PtPdSe3S (P21)

The starting structure is that of PdSe2 (Pbca), with 1/4 of the Se replaced by S and 1/2 of the Pd replaced by Pt in one ordered arrangement.

rev-vdW-DF2: plane-wave DFT (VASP), gave the structure
HSE06@PBE: hybrid DFT (GPAW), at the rev-vdW-DF2 geometry
r2SCAN+rVV10: meta-GGA DFT (VASP), at the rev-vdW-DF2 geometry

Computing times, on virtual CPUs of a shared server
Method | k-points | One run
rev-vdW-DF2 (VASP) | 5×5×3 | not given
r2SCAN+rVV10 (VASP) | 5×5×3 | not given
HSE06@PBE (GPAW) | 3×3×2 | 2.6 min on 4 CPUs
One run is the wall time to compute the 12-atom cell from scratch, at fixed geometry with those k-points, plus any analysis of its bands, orbitals and charges, which differs between methods.

The HSE06@PBE k-mesh misses a band edge, which was reached by a step of 0.12 eV along the rev-vdW-DF2 bands. Spin-orbit coupling is left out of the properties listed below, though the crystal holds Pt. The formation energy's elemental references include the S8 molecule. In rev-vdW-DF2, the conduction edge lies off the points of symmetry and was only roughly located, which at times puts the electron mass 10% or more off.

Property | rev-vdW-DF2 | HSE06@PBE | r2SCAN+rVV10
Band gap (eV) | 0.30 | 0.98 | 0.47
Formation energy (eV/atom) | −0.268 | n/a | n/a
Volume per atom (Å³) | 21.74 | n/a | n/a
Harmonic-mean electron mass (m_e) | 0.423 | n/a | 0.427
Harmonic-mean hole mass (m_e) | 0.62 | n/a | 0.63

In rev-vdW-DF2 the gap is indirect.

The crystal is monoclinic (P21). Its primitive cell in extended XYZ format, in Å:
12
Lattice="0 5.8139 -0.0005 5.6774 0 0 0 -0.179 -7.9052" pbc="T T T"
S 5.108 3.661 -0.635
S 2.269 1.974 -7.27
Se 3.547 0.769 -0.732
Se 0.708 4.866 -7.174
Se 2.143 3.597 -3.15
Se 4.982 2.038 -4.756
Se 0.526 0.678 -3.177
Se 3.365 4.956 -4.729
Pd 2.763 1.368 -3.926
Pd 5.602 4.266 -3.979
Pt 2.946 4.128 -7.902
Pt 0.107 1.507 -0.004

Pd has 4 Se at 2.44 to 2.46 Å; Pt has 2 S at 2.34 to 2.35 and 2 Se at 2.47 Å.